Relaxed structures: Tl3Al

Hydrostatic pressure was applied to Tl3Al. The atoms and the lattice relaxed at each pressure.

Tl3Al (P-6m2), unstable to distortion according to a learned potential, relaxed in PBE (GPAW):
{"group": "P-6m2", "cell": {"a": 3.433, "c": 11.0}, "sites": [["Al", "1f", "2/3", "1/3", 0.5], ["Tl", "1e", "2/3", "1/3", 0], ["Tl", "2h", "1/3", "2/3", 0.2798]]}

Tl3Al (P-6m2), at 0.5 GPa, relaxed in PBE (GPAW):
{"group": "P-6m2", "cell": {"a": 3.414, "c": 10.945}, "sites": [["Al", "1f", "2/3", "1/3", 0.5], ["Tl", "1e", "2/3", "1/3", 0], ["Tl", "2h", "1/3", "2/3", 0.2789]]}

Tl3Al (P-6m2), at 1 GPa, relaxed in PBE (GPAW):
{"group": "P-6m2", "cell": {"a": 3.396, "c": 10.894}, "sites": [["Al", "1f", "2/3", "1/3", 0.5], ["Tl", "1e", "2/3", "1/3", 0], ["Tl", "2h", "1/3", "2/3", 0.2782]]}

Tl3Al (P-6m2), at 2 GPa, relaxed in PBE (GPAW):
{"group": "P-6m2", "cell": {"a": 3.366, "c": 10.801}, "sites": [["Al", "1f", "2/3", "1/3", 0.5], ["Tl", "1e", "2/3", "1/3", 0], ["Tl", "2h", "1/3", "2/3", 0.277]]}
